Computed properties of GaB4As2Sb3 (R3m)

This crystal was derived from GaAl4As2Sb3 (R3m; itself made from AlSb by substitution) by replacing Al by B.

r2SCAN: meta-GGA DFT (VASP), gave the structure
PBEsol: plane-wave DFT (VASP), relaxed for itself
MACE-MPA-0: machine-learned potential, relaxed for itself

Computing times, on virtual CPUs of a shared Intel Xeon server
Method | k-points | One run
r2SCAN (VASP) | 10×10×10 | 3.8 min on 6 CPUs
PBEsol (VASP) | 10×10×10 | 2.6 min on 2 CPUs
MS2 (VASP) | 10×10×10 | 22 min on 2 CPUs
MS-PBEl (VASP) | 10×10×10 | 2.9 min on 8 CPUs
HSE06 (VASP) | 10×10×10 | 2.7 h on 16 CPUs
MACE-MPA-0 | n/a | under 1 s on 1 CPU
One run is the wall time to compute the 10-atom cell from scratch, at fixed geometry with those k-points, plus any analysis of its bands, orbitals and charges, which differs between methods. HSE06 (VASP) takes its exact exchange from every second k-point along each axis.

The density of states is a broadened average over interpolated bands, and can be 20% or more from the value at the Fermi level itself.

The crystal is trigonal (R3m). Its primitive cell in extended XYZ format, in Å:
10
Lattice="-1.8416 3.1897 0 1.8416 3.1897 0 -1.8416 -1.0632 -15.4463" pbc="T T T"
B -1.842 3.19 -0.01
B 0 4.253 -3.066
B 0 2.126 -5.773
B -1.842 1.063 -12.753
Ga -1.842 3.19 -9.157
As 0 2.126 -3.704
As 0 2.126 -13.389
Sb 0 4.253 -0.781
Sb -1.842 3.19 -6.546
Sb -1.842 1.063 -10.467

Property | Method and value
Formation energy (eV/atom) | r2SCAN gives 0.268, PBEsol gives 0.319, MACE-MPA-0 gives 0.263
Volume per atom (Å³) | r2SCAN gives 18.15, PBEsol gives 17.70, MACE-MPA-0 gives 18.16
Bulk modulus (GPa) | MACE-MPA-0 gives 94
Density of states at E_F (states/eV per atom) | r2SCAN gives 0.13, PBEsol gives 0.22

It has no band gap in r2SCAN. It has none in HSE06 either.

At 0 K, MACE-MPA-0 finds it unstable, with imaginary vibration in a supercell of 40 atoms (down to 30i cm⁻¹). In r2SCAN it is unstable against its elements.